Magnetic moments of Y5V2O12 (C2/m)

The starting structure is that of Y5Mo2O12 (C2/m), with Mo replaced by V.

VASP relaxed the atoms and the lattice in PBE+U, with PBE PAW potentials (O, V_pv, Y_sv), a 520 eV cutoff, Gaussian smearing of 0.05 eV, U = 3.25 eV on V d and 5×5×3 k-points along the computed cell's own vectors. r2SCAN was run once at that geometry, with no U, from the same starting spins. The spins are collinear and spin–orbit coupling is left out, so no moment has an orbital part. An atom's moment is the part within a sphere round it, so the atoms' moments needn't add up to the cell's. In a test, such moments on V to Ni lay typically 0.2 to 0.4 μB from measured ordered moments. In a test, a search of spin orders like the one below ended with antiparallel spins for three in four known antiferromagnets, and with parallel ones for seven in eight ferromagnets.

Computing times, on virtual CPUs of a shared Intel Xeon server
Method | k-points | Work | Runs | Total CPU time
PBE+U (VASP) | 5×5×3 | 1 cell of 19 atoms, relaxed | 4 | 75 min
r2SCAN (VASP) | 5×5×3 | 1 cell of 19 atoms, fixed geometry | 1 | 53 min
A total includes any relaxation, mostly from another method's geometry, and further runs for band edges, spin states, other properties or references, whose cells and meshes can differ.

A machine-learned potential finds that the relaxed structure, once disturbed, distorts and gains about 6 meV per atom or more. The PBE+U formation energy is against the pure elements, each relaxed by the same method but with no U on V. It includes the fitted corrections of Wang et al. (2021) that the Materials Project uses: −0.687 eV for each O and −1.700 eV for each V. In a test on known compounds, such values lay typically 0.05 eV per atom from measured enthalpies, and over 0.18 in one case of ten. It doesn't show whether the crystal is stable against other compounds.

The crystal is monoclinic (C2/m). Its 19-atom cell in JSON:
{"lattice_angstrom": [[6.1086, -2.8916, 0.05], [6.1086, 2.8916, 0.05], [-2.2633, 0.0, 6.9646]], "species": ["O", "O", "O", "O", "O", "O", "O", "O", "O", "O", "O", "O", "V", "V", "Y", "Y", "Y", "Y", "Y"], "fractional": [[0.9998, 0.9998, 0.8218], [0.0002, 0.0002, 0.1782], [0.5006, 0.5006, 0.1863], [0.4994, 0.4994, 0.8137], [0.096, 0.5969, 0.424], [0.4031, 0.904, 0.576], [0.904, 0.4031, 0.576], [0.9176, 0.4021, 0.0795], [0.5979, 0.0824, 0.9205], [0.0824, 0.5979, 0.9205], [0.4021, 0.9176, 0.0795], [0.5969, 0.096, 0.424], [0.2669, 0.7331, 0.0], [0.7331, 0.2669, 0.0], [0.5, 0.5, 0.5], [0.189, 0.189, 0.8295], [0.8109, 0.8109, 0.1705], [0.8058, 0.8058, 0.6415], [0.1942, 0.1942, 0.3585]]}

Spin moments in μB, in the same order of atoms:
PBE+U: −0.01 −0.01 −0.03 −0.03 0.00 0.00 0.00 −0.02 −0.02 −0.02 −0.02 0.00 0.57 0.57 0.02 0.00 0.00 0.00 0.00
r2SCAN: 0.01 0.01 −0.01 −0.01 0.00 0.00 0.00 −0.02 −0.02 −0.02 −0.02 0.00 0.53 0.53 0.02 0.00 0.00 0.00 0.00

Property | Method and value
Net spin moment of the 19-atom cell | PBE+U gives 1.00 μB, r2SCAN gives 0.99 μB
Formation energy | PBE+U gives −3.539 eV/atom
Volume | PBE+U gives 12.98 Å³ per atom

In PBE+U the state given has parallel spins, and a gap at the computed k-points. Its spins started with sizes of 3 μB on V. The crystal was first relaxed from a start with parallel spins, and one other pattern of signs was then tried at that geometry. The first state is the one given. The other had antiparallel spins that cancel, and lay 150 meV per atom of V above it. An order that wasn't tried may lie lower. The relaxation kept the symmetry of the atoms and their starting spins. Any distortions of under 0.02 Å were then averaged out.